Relaxed structures: BiBr3

A uniaxial stress strained BiBr3 along [010]. Positive strain is tensile. The atoms and the rest of the lattice relaxed, so that the only stress is the imposed one.

BiBr3 (P21/c), relaxed in rev-vdW-DF2 (VASP):
{"group": "P2_1/c", "cell": {"a": 6.841, "b": 12.392, "c": 7.148, "beta": 110.16}, "sites": [["Bi", "4e", 0.0002, 0.1663, 0.0009], ["Br", "4e", 0.2569, 0.6686, 0.2517], ["Br", "4e", 0.2579, 0.1691, 0.754], ["Br", "4e", 0.2638, 0.5003, 0.7451]]}

BiBr3 (P21/c), relaxed in vdW-DF2 (SIESTA):
{"group": "P2_1/c", "cell": {"a": 6.866, "b": 12.591, "c": 7.258, "beta": 110.3}, "sites": [["Bi", "4e", 0.0002, 0.1667, 0.0005], ["Br", "4e", 0.2646, 0.6643, 0.2502], ["Br", "4e", 0.2652, 0.1645, 0.7513], ["Br", "4e", 0.2679, 0.5002, 0.7574]]}

BiBr3 (P21/c), -1% uniaxial strain along [010], relaxed in rev-vdW-DF2 (VASP):
{"group": "P2_1/c", "cell": {"a": 6.858, "b": 12.268, "c": 7.177, "beta": 110.25}, "sites": [["Bi", "4e", 0.0002, 0.1672, 0.0009], ["Br", "4e", 0.2572, 0.6674, 0.2537], ["Br", "4e", 0.2581, 0.1679, 0.7559], ["Br", "4e", 0.2635, 0.5003, 0.746]]}

BiBr3 (P21/c), -1% uniaxial strain along [010], relaxed in vdW-DF2 (SIESTA):
{"group": "P2_1/c", "cell": {"a": 6.888, "b": 12.466, "c": 7.295, "beta": 110.49}, "sites": [["Bi", "4e", 0, 0.6676, 0.4996], ["Br", "4e", 0.2651, 0.6635, 0.2531], ["Br", "4e", 0.2654, 0.1636, 0.7539], ["Br", "4e", 0.2676, 0.5001, 0.7587]]}

BiBr3 (P21/c), -0.5% uniaxial strain along [010], relaxed in rev-vdW-DF2 (VASP):
{"group": "P2_1/c", "cell": {"a": 6.849, "b": 12.33, "c": 7.163, "beta": 110.21}, "sites": [["Bi", "4e", 0.0002, 0.1667, 0.0008], ["Br", "4e", 0.257, 0.668, 0.2528], ["Br", "4e", 0.258, 0.1684, 0.7549], ["Br", "4e", 0.2637, 0.5003, 0.7456]]}

BiBr3 (P21/c), -0.5% uniaxial strain along [010], relaxed in vdW-DF2 (SIESTA):
{"group": "P2_1/c", "cell": {"a": 6.876, "b": 12.529, "c": 7.276, "beta": 110.38}, "sites": [["Bi", "4e", 0, 0.1671, 0.9998], ["Br", "4e", 0.265, 0.1639, 0.7518], ["Br", "4e", 0.2651, 0.664, 0.2522], ["Br", "4e", 0.2678, 0, 0.2581]]}

BiBr3 (P21/c), +0.5% uniaxial strain along [010], relaxed in rev-vdW-DF2 (VASP):
{"group": "P2_1/c", "cell": {"a": 6.834, "b": 12.454, "c": 7.134, "beta": 110.11}, "sites": [["Bi", "4e", 0.0002, 0.1659, 0.0007], ["Br", "4e", 0.2569, 0.6693, 0.251], ["Br", "4e", 0.2578, 0.1696, 0.7529], ["Br", "4e", 0.2638, 0.5003, 0.7445]]}

BiBr3 (P21/c), +0.5% uniaxial strain along [010], relaxed in vdW-DF2 (SIESTA):
{"group": "P2_1/c", "cell": {"a": 6.854, "b": 12.654, "c": 7.241, "beta": 110.22}, "sites": [["Bi", "4e", 0.0003, 0.1662, 0.0008], ["Br", "4e", 0.2642, 0.6647, 0.2485], ["Br", "4e", 0.2651, 0.165, 0.7503], ["Br", "4e", 0.2682, 0.5003, 0.7567]]}

BiBr3 (P21/c), +1% uniaxial strain along [010], relaxed in rev-vdW-DF2 (VASP):
{"group": "P2_1/c", "cell": {"a": 6.826, "b": 12.516, "c": 7.12, "beta": 110.05}, "sites": [["Bi", "4e", 0.0002, 0.1655, 0.0008], ["Br", "4e", 0.2568, 0.6699, 0.25], ["Br", "4e", 0.2577, 0.1703, 0.752], ["Br", "4e", 0.2638, 0.5003, 0.7439]]}

BiBr3 (P21/c), +1% uniaxial strain along [010], relaxed in r2SCAN+D3(BJ) (VASP):
{"group": "P2_1/c", "cell": {"a": 6.838, "b": 12.528, "c": 7.128, "beta": 110.06}, "sites": [["Bi", "4e", 0.0001, 0.1654, 0.0003], ["Br", "4e", 0.2542, 0.6717, 0.2516], ["Br", "4e", 0.2546, 0.1719, 0.7523], ["Br", "4e", 0.2618, 0.5001, 0.7391]]}

BiBr3 (P21/c), +1% uniaxial strain along [010], relaxed in vdW-DF2 (SIESTA):
{"group": "P2_1/c", "cell": {"a": 6.842, "b": 12.717, "c": 7.224, "beta": 110.14}, "sites": [["Bi", "4e", 0.0004, 0.1658, 0.0006], ["Br", "4e", 0.264, 0.6652, 0.2475], ["Br", "4e", 0.2649, 0.1653, 0.7487], ["Br", "4e", 0.2684, 0.5002, 0.756]]}

BiBr3 (P21/c), +1% uniaxial strain along [010], other dimensions held, relaxed in rev-vdW-DF2 (VASP):
{"group": "P2_1/c", "cell": {"a": 6.841, "b": 12.516, "c": 7.148, "beta": 110.16}, "sites": [["Bi", "4e", 0.0002, 0.1657, 0.0008], ["Br", "4e", 0.2562, 0.6701, 0.2511], ["Br", "4e", 0.2572, 0.1705, 0.7531], ["Br", "4e", 0.2634, 0.5003, 0.7431]]}

BiBr3 (P21/c), +1% uniaxial strain along [010], other dimensions held, relaxed in vdW-DF2 (SIESTA):
{"group": "P2_1/c", "cell": {"a": 6.864, "b": 12.717, "c": 7.259, "beta": 110.32}, "sites": [["Bi", "4e", 0.0002, 0.166, 0.0009], ["Br", "4e", 0.2634, 0.6653, 0.2486], ["Br", "4e", 0.2642, 0.1656, 0.7505], ["Br", "4e", 0.268, 0.5003, 0.7554]]}
